Relaxed structures: Al6As5Sb

One point defect at a time was put into Al6As5Sb: Al vacancy (site 2 of 4); As-on-Sb antisite; Sb interstitial. The perfect cell has 48 atoms. Its lattice was held, and the atoms relaxed.

Al6As5Sb (Pmm2), relaxed in r2SCAN+rVV10:
{"group": "Pmm2", "cell": {"a": 4.063, "b": 12.21, "c": 5.736}, "sites": [["Al", "1a", 0, 0, 0.9951], ["Al", "1d", 0.5, 0.5, 0.5315], ["Al", "2g", 0, 0.3211, 0.9931], ["Al", "2h", 0.5, 0.1637, 0.4946], ["As", "1c", 0.5, 0, 0.7482], ["As", "2g", 0, 0.1613, 0.2501], ["As", "2h", 0.5, 0.326, 0.7504], ["Sb", "1b", 0, 0.5, 0.2488]]}

A neutral Al vacancy (site 2 of 4) in Al6As5Sb (Pmm2), 48-atom cell, relaxed in r2SCAN:
47
Lattice="-8.1462 0 -5.7506 8.1462 0 -5.7506 0 -12.2391 0" pbc="T T T"
Al -0.002 -12.173 -11.498
Sb 0.009 -6.137 -10.088
As -0.003 -1.958 -10.075
As 0.11 -10.268 -9.976
Al -1.979 -10.244 -8.7
Al -2.03 -1.984 -8.656
Al 2.037 -1.93 -8.675
Al -2.029 -6.133 -8.425
Al 2.037 -6.148 -8.406
As -6.11 -12.235 -7.186
As -2.037 -12.225 -7.199
As 2.037 -12.192 -7.217
As -6.11 -8.259 -7.177
As -2.045 -8.263 -7.192
As 2.037 -8.283 -7.205
As -2.041 -3.991 -7.195
As 2.037 -3.958 -7.204
Al 0.018 -12.228 -5.808
Al 4.055 -12.228 -5.808
Al -8.142 -8.386 -5.752
Al -4.077 -8.386 -5.752
Al 0.011 -8.348 -5.827
Al 4.062 -8.348 -5.827
Al -4.07 -3.921 -5.782
Al 0.004 -3.917 -5.802
Al 4.069 -3.917 -5.802
Al -4.071 -12.173 -5.747
As -0.007 -10.27 -4.313
As 4.08 -10.27 -4.313
Sb -4.082 -6.137 -4.338
Sb 0.002 -6.127 -4.346
Sb 4.072 -6.127 -4.346
As -4.07 -1.958 -4.324
As 0 -1.975 -4.312
As 4.073 -1.975 -4.312
As -4.183 -10.268 -4.225
Al -2.094 -10.244 -2.949
Al 2.037 -10.244 -2.907
Al -2.043 -1.984 -2.905
Al 2.037 -1.987 -2.903
Al -2.044 -6.133 -2.674
Al 2.037 -6.135 -2.674
As -2.036 -12.225 -1.448
As -2.028 -8.263 -1.441
As -2.032 -3.991 -1.444
As 2.037 -3.993 -1.438
Al -0.003 -3.921 -0.032

A neutral Al vacancy (site 2 of 4) in Al6As5Sb (Pmm2), 48-atom cell, relaxed in PBEsol:
47
Lattice="-8.1389 0 -5.7409 8.1389 0 -5.7409 0 -12.2293 0" pbc="T T T"
Al -0.002 -12.128 -11.457
Al 0.002 -8.412 -11.46
Sb 0.01 -6.141 -10.072
As -0.005 -1.943 -10.052
As 0.211 -10.26 -9.872
Al -1.957 -10.233 -8.707
Al 2.035 -1.911 -8.652
Al -2.035 -1.969 -8.637
Al 2.035 -6.178 -8.378
Al -2.035 -6.139 -8.411
As 2.035 -12.096 -7.265
As 2.035 -8.399 -7.295
As -6.104 -12.217 -7.16
As -2.042 -12.198 -7.18
As -6.104 -8.258 -7.151
As -2.049 -8.269 -7.173
As -6.104 -3.988 -7.173
As -2.044 -3.989 -7.189
As 2.035 -3.963 -7.202
Al 0.033 -12.205 -5.817
Al 4.036 -12.205 -5.817
Al 0.04 -8.351 -5.846
Al 4.029 -8.351 -5.846
Al -4.064 -3.915 -5.765
Al 0.006 -3.913 -5.794
Al 4.064 -3.913 -5.794
Al -4.068 -12.128 -5.717
Al -4.072 -8.412 -5.719
Sb 0.009 -6.135 -4.354
Sb 4.06 -6.135 -4.354
As -0.011 -10.257 -4.309
As 4.081 -10.257 -4.309
Sb -4.08 -6.141 -4.331
As 0.005 -1.962 -4.313
As 4.065 -1.962 -4.313
As -4.065 -1.943 -4.311
As -4.28 -10.26 -4.131
Al -2.113 -10.233 -2.966
Al 2.035 -10.235 -2.905
Al -2.035 -1.969 -2.896
Al 2.035 -1.977 -2.896
Al -2.035 -6.139 -2.67
Al 2.035 -6.135 -2.663
As -2.028 -12.198 -1.439
As -2.021 -8.269 -1.432
As -2.025 -3.989 -1.448
Al -0.005 -3.915 -0.024

A neutral Al vacancy (site 2 of 4) in Al6As5Sb (Pmm2), 48-atom cell, relaxed in r2SCAN+rVV10:
47
Lattice="-8.1261 0 -5.7358 8.1261 0 -5.7358 0 -12.2099 0" pbc="T T T"
Al 0 -12.132 -11.46
Al 0.006 -8.378 -11.463
Sb 0.007 -6.124 -10.064
As -0.004 -1.949 -10.048
As 0.144 -10.244 -9.918
Al -1.967 -10.219 -8.683
Al 2.032 -1.919 -8.652
Al -2.027 -1.975 -8.633
Al -2.026 -6.123 -8.402
Al 2.032 -6.144 -8.384
As -6.095 -12.204 -7.164
As -2.036 -12.191 -7.178
As 2.032 -12.135 -7.216
As 2.032 -8.3 -7.215
As -6.095 -8.242 -7.154
As -2.045 -8.248 -7.17
As -2.038 -3.982 -7.18
As 2.032 -3.952 -7.188
Al 0.02 -12.192 -5.8
Al 4.043 -12.192 -5.8
Al 0.017 -8.334 -5.82
Al 4.046 -8.334 -5.82
Al -4.06 -3.91 -5.767
Al 0.004 -3.906 -5.788
Al 4.059 -3.906 -5.788
Al -4.063 -12.132 -5.724
Al -4.069 -8.378 -5.727
As -0.009 -10.244 -4.301
As 4.072 -10.244 -4.301
Sb -4.071 -6.124 -4.328
Sb 0.004 -6.117 -4.34
Sb 4.059 -6.117 -4.34
As 0.002 -1.966 -4.305
As 4.061 -1.966 -4.305
As -4.059 -1.949 -4.312
As -4.207 -10.244 -4.183
Al -2.096 -10.219 -2.947
Al 2.032 -10.22 -2.901
Al -2.036 -1.975 -2.898
Al 2.032 -1.979 -2.897
Al -2.037 -6.123 -2.666
Al 2.032 -6.123 -2.664
As -2.027 -12.191 -1.442
As -2.018 -8.248 -1.434
As -2.025 -3.982 -1.444
As 2.032 -3.983 -1.435
Al -0.003 -3.91 -0.031

A neutral As-on-Sb antisite in Al6As5Sb (Pmm2), 48-atom cell, relaxed in r2SCAN:
{"group": "Amm2", "cell": {"a": 12.239, "b": 16.292, "c": 11.501}, "sites": [["Al", "2a", 0, 0, 0.0023], ["Al", "2a", 0, 0, 0.5025], ["Al", "4c", 0.3215, 0, 0.504], ["Al", "4c", 0.3303, 0, 0.9961], ["Al", "4d", 0, 0.2492, 0.5011], ["Al", "4e", 0.5, 0.1184, 0.7433], ["Al", "4e", 0.5, 0.1259, 0.2339], ["Al", "8f", 0.1642, 0.1251, 0.7531], ["Al", "8f", 0.1647, 0.1242, 0.2507], ["Al", "8f", 0.3226, 0.2489, 0.5051], ["As", "2b", 0.5, 0, 0.8753], ["As", "4c", 0.1617, 0, 0.3748], ["As", "4c", 0.1635, 0, 0.8754], ["As", "4d", 0, 0.1251, 0.6265], ["As", "4d", 0, 0.1254, 0.1249], ["As", "8f", 0.1629, 0.2489, 0.3749], ["As", "8f", 0.3277, 0.1239, 0.1218], ["As", "8f", 0.3282, 0.1237, 0.6278], ["Sb", "2b", 0.5, 0, 0.375], ["Sb", "4e", 0.5, 0.2486, 0.8755]]}

A neutral As-on-Sb antisite in Al6As5Sb (Pmm2), 48-atom cell, relaxed in PBEsol:
{"group": "Amm2", "cell": {"a": 12.229, "b": 16.278, "c": 11.482}, "sites": [["Al", "2a", 0, 0, 0.0026], ["Al", "2a", 0, 0, 0.5028], ["Al", "4c", 0.3214, 0, 0.5038], ["Al", "4c", 0.3303, 0, 0.9959], ["Al", "4d", 0, 0.2492, 0.501], ["Al", "4e", 0.5, 0.1184, 0.7432], ["Al", "4e", 0.5, 0.1259, 0.2338], ["Al", "8f", 0.1642, 0.1251, 0.7532], ["Al", "8f", 0.1648, 0.1242, 0.2507], ["Al", "8f", 0.3226, 0.2488, 0.5052], ["As", "2b", 0.5, 0, 0.8755], ["As", "4c", 0.1615, 0, 0.3748], ["As", "4c", 0.1633, 0, 0.8754], ["As", "4d", 0, 0.1252, 0.6265], ["As", "4d", 0, 0.1255, 0.1248], ["As", "8f", 0.1629, 0.2489, 0.3748], ["As", "8f", 0.3277, 0.1238, 0.1217], ["As", "8f", 0.3282, 0.1237, 0.6279], ["Sb", "2b", 0.5, 0, 0.3751], ["Sb", "4e", 0.5, 0.2486, 0.8756]]}

A neutral As-on-Sb antisite in Al6As5Sb (Pmm2), 48-atom cell, relaxed in r2SCAN+rVV10:
{"group": "Amm2", "cell": {"a": 12.21, "b": 16.252, "c": 11.472}, "sites": [["Al", "2a", 0, 0, 0.0024], ["Al", "2a", 0, 0, 0.5026], ["Al", "4c", 0.3214, 0, 0.5039], ["Al", "4c", 0.3303, 0, 0.996], ["Al", "4d", 0, 0.2492, 0.5011], ["Al", "4e", 0.5, 0.1183, 0.7432], ["Al", "4e", 0.5, 0.1259, 0.2337], ["Al", "8f", 0.1642, 0.1251, 0.7532], ["Al", "8f", 0.1648, 0.1242, 0.2507], ["Al", "8f", 0.3226, 0.2488, 0.5051], ["As", "2b", 0.5, 0, 0.8754], ["As", "4c", 0.1616, 0, 0.3748], ["As", "4c", 0.1635, 0, 0.8754], ["As", "4d", 0, 0.1251, 0.6265], ["As", "4d", 0, 0.1254, 0.1249], ["As", "8f", 0.1628, 0.2489, 0.3749], ["As", "8f", 0.3277, 0.1239, 0.1218], ["As", "8f", 0.3282, 0.1237, 0.6279], ["Sb", "2b", 0.5, 0, 0.375], ["Sb", "4e", 0.5, 0.2487, 0.8755]]}

A neutral Sb interstitial in Al6As5Sb (Pmm2), 48-atom cell, relaxed in r2SCAN:
49
Lattice="-8.1462 0 -5.7506 8.1462 0 -5.7506 0 -12.2391 0" pbc="T T T"
As -0.054 -10.366 -10.072
As 0.011 -1.967 -9.997
Sb -0.081 -6.668 -9.646
Al -2.081 -10.21 -8.664
Al 1.988 -10.202 -8.684
Al -2.08 -1.975 -8.671
Al 2.059 -1.941 -8.636
Al -2.243 -6.119 -8.358
Al 2.094 -6.069 -8.385
As -2.074 -12.211 -7.227
As 2.024 -12.174 -7.218
As 5.989 -8.338 -7.21
As 2.014 -8.232 -7.176
As -2.045 -3.952 -7.203
As 1.996 -3.932 -7.176
As -2.133 -8.257 -7.133
Al -4.146 -12.168 -5.868
Al 4.081 -12.153 -5.858
Al -0.024 -12.171 -5.84
Al -4.174 -8.311 -5.779
Al -0.043 -8.258 -5.812
Al 4.014 -8.29 -5.759
Al -0.038 -3.899 -5.804
Al -4.048 -3.848 -5.806
Al 3.927 -3.888 -5.667
As -0.052 -10.218 -4.359
Sb -4.131 -6.077 -4.374
As -4.141 -1.868 -4.396
As 0.011 -1.895 -4.4
As 4.092 -1.842 -4.379
As -4.142 -10.261 -4.336
As 4.044 -10.247 -4.32
Sb -0.043 -6.086 -4.334
Sb 3.912 -6.108 -4.256
Al -2.07 -1.754 -3.113
Al -2.1 -10.233 -2.969
Al 1.987 -10.202 -2.967
Al 2.072 -1.799 -3.034
Al -2.07 -6.214 -2.7
Al 1.855 -6.044 -2.525
As 2.241 -3.74 -1.627
As -2.032 -12.176 -1.493
As 1.964 -12.156 -1.493
As 1.981 -8.285 -1.455
Sb -2.164 -3.822 -1.541
As -0.144 -5.805 -0.554
Al 0.223 -3.5 -0.306
Al -0.088 -8.469 -0.092
Al -0.03 -0.047 -0.041

A neutral Sb interstitial in Al6As5Sb (Pmm2), 48-atom cell, relaxed in PBEsol:
49
Lattice="-8.1389 0 -5.7409 8.1389 0 -5.7409 0 -12.2293 0" pbc="T T T"
As -0.056 -10.372 -10.054
As 0.011 -1.979 -9.957
Sb -0.082 -6.688 -9.634
Al 1.982 -10.182 -8.673
Al -2.086 -1.969 -8.65
Al -2.078 -10.192 -8.649
Al 2.065 -1.932 -8.613
Al -2.248 -6.107 -8.352
Al 2.094 -6.05 -8.379
As -2.07 -12.194 -7.214
As 2.021 -12.152 -7.205
As 5.974 -8.333 -7.199
As 2.01 -8.212 -7.172
As -2.036 -3.948 -7.192
As 2.004 -3.922 -7.161
As -2.132 -8.241 -7.123
Al -4.143 -12.158 -5.866
Al 4.081 -12.136 -5.858
Al -0.024 -12.16 -5.829
Al -4.173 -8.308 -5.768
Al -0.043 -8.243 -5.808
Al -0.03 -3.9 -5.794
Al -4.034 -3.847 -5.79
Al 4.003 -8.284 -5.746
Al 3.928 -3.891 -5.646
As -0.054 -10.205 -4.356
Sb -4.121 -6.074 -4.372
As -4.137 -1.864 -4.388
As 0.016 -1.897 -4.393
As 4.092 -1.832 -4.376
As -4.141 -10.26 -4.327
As 4.041 -10.242 -4.309
Sb -0.044 -6.08 -4.322
Sb 3.885 -6.108 -4.242
Al -2.063 -1.75 -3.111
Al -2.098 -10.229 -2.969
Al 1.981 -10.195 -2.967
Al 2.072 -1.787 -3.033
Al -2.072 -6.207 -2.689
Al 1.841 -6.033 -2.502
As 2.256 -3.735 -1.63
As -2.021 -12.168 -1.488
As 1.955 -12.143 -1.486
As 1.974 -8.277 -1.453
Sb -2.154 -3.817 -1.53
As -0.157 -5.815 -0.583
Al 0.241 -3.497 -0.3
Al -0.095 -8.487 -0.102
Al -0.03 -0.076 -0.033

A neutral Sb interstitial in Al6As5Sb (Pmm2), 48-atom cell, relaxed in r2SCAN+rVV10:
49
Lattice="-8.1261 0 -5.7358 8.1261 0 -5.7358 0 -12.2099 0" pbc="T T T"
As -0.055 -10.345 -10.044
As 0.011 -1.967 -9.965
Sb -0.082 -6.653 -9.62
Al 1.982 -10.176 -8.662
Al -2.076 -10.184 -8.641
Al -2.076 -1.971 -8.648
Al 2.056 -1.935 -8.611
Al 2.089 -6.051 -8.361
Al -2.24 -6.102 -8.334
As -2.069 -12.181 -7.208
As 2.02 -12.143 -7.199
As 5.972 -8.32 -7.193
As 2.009 -8.211 -7.159
As -2.038 -3.942 -7.184
As 1.994 -3.92 -7.155
As -2.129 -8.237 -7.113
Al -4.137 -12.138 -5.856
Al -0.024 -12.142 -5.826
Al 4.073 -12.122 -5.846
Al -4.166 -8.293 -5.763
Al -0.043 -8.237 -5.798
Al -0.036 -3.89 -5.788
Al -4.037 -3.838 -5.79
Al 4.004 -8.271 -5.744
Al 3.919 -3.879 -5.649
Sb -4.123 -6.062 -4.366
As -4.132 -1.862 -4.384
As 0.012 -1.891 -4.389
As 4.084 -1.834 -4.368
As -4.133 -10.239 -4.324
As -0.052 -10.193 -4.349
As 4.035 -10.223 -4.308
Sb -0.044 -6.071 -4.321
Sb 3.9 -6.094 -4.245
Al -2.064 -1.748 -3.108
Al -2.094 -10.21 -2.964
Al 1.981 -10.179 -2.962
Al 2.068 -1.791 -3.03
Al -2.069 -6.199 -2.692
Al 1.849 -6.029 -2.514
As 2.241 -3.729 -1.627
As -2.025 -12.147 -1.489
As 1.956 -12.126 -1.488
As 1.975 -8.267 -1.452
Sb -2.158 -3.811 -1.536
As -0.145 -5.794 -0.558
Al 0.229 -3.492 -0.304
Al -0.089 -8.453 -0.092
Al -0.031 -0.053 -0.039
